Computed properties of NaSrSb (P63/mmc)

This crystal was modelled from KSrSb (P63/mmc) by replacing K by Na.

Method
Structure relaxed by PBEsol in the program VASP. Relaxed separately: the hybrid HSE06 (VASP), the machine-learned potential MACE-MPA-0 and r2SCAN (VASP).

Computing times, on virtual CPUs of a shared Intel Xeon server
Method | k-points | One run
PBEsol (VASP) | 5×5×4 | 34 s on 1 CPU
r2SCAN (VASP) | 5×5×4 | 2 min on 1 CPU
SCAN+rVV10 (VASP) | 5×5×4 | 2.1 min on 1 CPU
HSE06 (VASP) | 3×3×3 | 2.3 min on 4 CPUs
HSE12 (VASP) | 3×3×3 | 2.3 min on 6 CPUs
MACE-MPA-0 | n/a | under 1 s on 1 CPU
One run is the wall time to compute the 6-atom cell from scratch, at fixed geometry with those k-points, plus any analysis of its bands, orbitals and charges, which differs between methods. Semilocal runs correct the energies, forces and stresses of HSE06 (VASP) and HSE12 (VASP) for a coarse k-mesh, and a single run's time leaves them out.

Spin-orbit coupling is left out of the properties listed below, though the crystal holds Sb. The HSE06 k-mesh is coarse, which can put its gap about 0.1 eV off.

Properties
Property | PBEsol | HSE06 | MACE-MPA-0 | r2SCAN
Band gap (eV) | 0.00 | 0.29 | n/a | 0.31
Formation energy (eV/atom) | −0.783 | −0.874 | −0.747 | −0.949
Volume per atom (Å³) | 30.94 | 31.78 | 31.36 | 31.94
Bulk modulus (GPa) | 30 | n/a | n/a | n/a
Harmonic-mean electron mass (m_e) | n/a | n/a | n/a | 0.131
Harmonic-mean hole mass (m_e) | n/a | n/a | n/a | 0.15

It has no band gap in PBEsol.

Experiment
A sample of this composition has been made, with a cell that fits P-62m (Wang et al., 2023).

Stability
At 0 K, PBEsol finds no imaginary vibration at the zone centre, though MACE-MPA-0 finds it unstable against strain.

Structure
The crystal is hexagonal (P63/mmc). Its primitive cell in JSON:
{"lattice_angstrom": [[5.6096, 0.0, 0.0], [-2.8048, 4.858, 0.0], [0.0, 0.0, 6.8122]], "species": ["Na", "Na", "Sr", "Sr", "Sb", "Sb"], "fractional": [[0.0, 0.0, 0.0], [0.0, 0.0, 0.5], [0.3333, 0.6667, 0.25], [0.6667, 0.3333, 0.75], [0.3333, 0.6667, 0.75], [0.6667, 0.3333, 0.25]]}